Relaxed structures: LaBiO2Se

Films of LaBiO2Se with (010) faces were cut to different thicknesses. Each has the bulk's composition, and bare surfaces. Indices refer to the conventional cell of the ordered crystal (P21/m). The in-plane lattice was held at the bulk's, and all atoms relaxed.

LaBiO2Se (P21/m), relaxed in r2SCAN+D4:
{"group": "P2_1/m", "cell": {"a": 6.813, "b": 4.091, "c": 7.862, "beta": 106.58}, "sites": [["Bi", "2e", 0.188, 0.75, 0.9308], ["La", "2e", 0.1894, 0.75, 0.4151], ["O", "2e", 0.0073, 0.75, 0.6342], ["O", "2e", 0.0218, 0.25, 0.8891], ["Se", "2e", 0.4431, 0.25, 0.2467]]}

The (010) surface of LaBiO2Se (P21/m), 4.1 Å film, relaxed in HSE06:
10
Lattice="7.8564 0.0158 0 -1.9839 6.5446 0 0 0 15.0356" pbc="T T F"
O 6.898 0.088 6.543
O 0.995 6.51 6.465
La 2.96 5.38 6.708
Bi -0.944 5.313 6.752
Se 4.964 3.114 7.12
Se 0.909 3.447 7.916
La 2.912 1.181 8.328
Bi 6.816 1.247 8.284
O -1.026 6.473 8.492
O 4.877 0.05 8.571

The (010) surface of LaBiO2Se (P21/m), 4.1 Å film, relaxed in PBEsol:
10
Lattice="7.8338 0 0 -1.9911 6.4767 0 0 0 15.0356" pbc="T T F"
O 6.887 0.074 6.509
O 0.991 6.46 6.467
La 2.939 5.325 6.689
Bi -0.977 5.236 6.754
Se 4.929 3.068 7.104
Se 0.913 3.409 7.931
La 2.904 1.151 8.347
Bi 6.819 1.241 8.282
O -1.044 6.402 8.527
O 4.852 0.017 8.568

The (010) surface of LaBiO2Se (P21/m), 4.1 Å film, relaxed in r2SCAN:
10
Lattice="7.8792 0.0294 0 -1.9783 6.5515 0 0 0 15.0356" pbc="T T F"
O 6.92 0.11 6.534
O 1.007 6.534 6.466
Bi -0.944 5.322 6.738
La 2.98 5.398 6.687
Se 4.981 3.138 7.149
Se 0.92 3.443 7.886
La 2.921 1.183 8.349
Bi 6.845 1.259 8.298
O -1.019 6.471 8.502
O 4.894 0.047 8.569

The (010) surface of LaBiO2Se (P21/m), 4.1 Å film, relaxed in r2SCAN+D4:
10
Lattice="7.8622 0.031 0 -1.9726 6.5225 0 0 0 15.0356" pbc="T T F"
O 6.91 0.121 6.53
O 1.003 6.516 6.468
Bi -0.944 5.297 6.732
La 2.975 5.381 6.673
Se 4.966 3.122 7.145
Se 0.923 3.431 7.891
Bi 6.833 1.256 8.304
La 2.915 1.173 8.363
O -1.02 6.433 8.505
O 4.887 0.038 8.567

The (010) surface of LaBiO2Se (P21/m), 6.1 Å film, relaxed in HSE06:
15
Lattice="7.8564 0.0158 0 -1.9839 6.5446 0 0 0 17.0712" pbc="T T F"
O 2.897 0.006 6.503
Se 0.971 3.097 6.592
Bi -0.811 5.28 6.578
La 2.922 5.435 6.573
O 4.882 6.498 6.66
O 4.815 0.086 8.536
Bi 6.876 1.092 8.536
La 2.819 1.369 8.536
Se 4.794 3.635 8.536
O -0.905 6.162 8.536
O 4.882 6.498 10.411
Se 0.971 3.097 10.479
Bi -0.811 5.28 10.493
La 2.922 5.435 10.498
O 2.897 0.006 10.568

The (010) surface of LaBiO2Se (P21/m), 6.1 Å film, relaxed in PBEsol:
15
Lattice="7.8338 0 0 -1.9911 6.4767 0 0 0 17.0712" pbc="T T F"
O 2.898 0.003 6.513
Bi -0.883 5.221 6.591
La 2.887 5.36 6.583
O 4.86 6.406 6.611
Se 0.945 3.015 6.665
O 4.805 0.04 8.536
Bi 6.914 1.135 8.536
La 2.844 1.342 8.536
Se 4.867 3.602 8.536
O -0.943 6.183 8.536
Se 0.945 3.015 10.406
Bi -0.883 5.221 10.48
La 2.887 5.36 10.489
O 4.86 6.406 10.46
O 2.898 0.003 10.558

The (010) surface of LaBiO2Se (P21/m), 6.1 Å film, relaxed in r2SCAN:
15
Lattice="7.8792 0.0294 0 -1.9783 6.5515 0 0 0 17.0712" pbc="T T F"
O 2.906 0.011 6.498
Se 0.981 3.093 6.597
Bi -0.815 5.294 6.569
La 2.942 5.442 6.563
O 4.909 6.516 6.646
O 4.833 0.086 8.536
Bi 6.901 1.119 8.536
La 2.829 1.38 8.536
Se 4.829 3.643 8.536
O -0.907 6.186 8.536
O 4.909 6.516 10.425
Se 0.981 3.093 10.474
Bi -0.815 5.294 10.502
La 2.942 5.442 10.509
O 2.906 0.011 10.573

The (010) surface of LaBiO2Se (P21/m), 6.1 Å film, relaxed in r2SCAN+D4:
15
Lattice="7.8622 0.031 0 -1.9726 6.5225 0 0 0 17.0712" pbc="T T F"
O 2.899 0.014 6.496
Se 0.978 3.07 6.604
Bi -0.821 5.271 6.569
La 2.936 5.418 6.56
O 4.901 6.494 6.641
O 4.823 0.078 8.536
Bi 6.89 1.13 8.536
La 2.826 1.375 8.536
Se 4.832 3.628 8.536
O -0.904 6.159 8.536
O 4.901 6.494 10.43
Se 0.978 3.07 10.467
Bi -0.821 5.271 10.502
La 2.936 5.418 10.511
O 2.899 0.014 10.575

The (010) surface of LaBiO2Se (P21/m), 8.1 Å film, relaxed in r2SCAN+D4:
20
Lattice="7.8622 0.031 0 -1.9726 6.5225 0 0 0 19.1068" pbc="T T F"
O 2.981 0.191 6.529
O 6.955 0.261 6.536
La 2.971 5.604 6.49
Bi -0.972 5.47 6.679
Se 4.95 3.332 7.078
Se 1.043 3.733 8.085
Bi 6.85 1.353 8.437
La 2.968 1.34 8.525
O -1.065 6.5 8.526
O 5.004 0.041 8.554
O 6.954 0.054 10.581
La 2.922 5.213 10.581
O 0.885 6.512 10.553
Bi -0.961 5.201 10.67
Se 4.847 2.821 11.022
Se 0.939 3.222 12.028
Bi 6.862 1.083 12.428
La 2.918 0.95 12.617
O -1.065 6.293 12.57
O 2.909 6.362 12.577
